HfScAuGa (F-43m)

HfScAuGa was derived from LuScAuGa (F-43m; itself made from Sc2AuAg by substitution) by replacing Lu by Hf.

Structure relaxed by PBEsol in the program VASP. Relaxed separately: the machine-learned potential PET-OMat-S and LDA (GPAW).

Computing times, on virtual CPUs of a shared server
Method | k-points | One run
PBEsol (VASP) | 9×9×9 | not given
LDA (GPAW) | 9×9×9 | 37 s on 2 CPUs
r2SCAN (VASP) | 9×9×9 | not given
PET-OMat-S | n/a | under 1 s on 1 CPU
One run is the wall time to compute the 4-atom cell from scratch, at fixed geometry with those k-points, plus any analysis of its bands, orbitals and charges, which differs between methods.

A machine-learned potential finds that this structure, once disturbed, distorts and gains at least 12 meV per atom. The density of states is a broadened average over interpolated bands, and can be 20% or more from the value at the Fermi level itself. The Fermi velocity is from interpolated bands, which at times puts it 10 to 20% too low.

The crystal is cubic (F-43m). Its primitive cell in extended XYZ format, in Å:
4
Lattice="0 3.3382 3.3382 3.3382 0 3.3382 3.3382 3.3382 0" pbc="T T T"
Sc 1.669 1.669 1.669
Ga 3.338 3.338 3.338
Hf 5.007 5.007 5.007
Au 0 0 0

Property | PBEsol | PET-OMat-S | LDA
Formation energy (eV/atom) | −0.531 | −0.504 | n/a
Volume per atom (Å³) | 18.60 | 19.39 | 18.13
Bulk modulus (GPa) | n/a | 106 | n/a
Density of states at E_F (states/eV per atom) | 1.25 | n/a | 1.27
Mean Fermi velocity (10⁵ m/s) | 2.1 | n/a | 2.0

It has no band gap in PBEsol, and the states at the Fermi level are mainly Sc d and Hf d.

At 0 K, PET-OMat-S finds it unstable, with imaginary vibration in a supercell of 32 atoms (down to 43i cm⁻¹).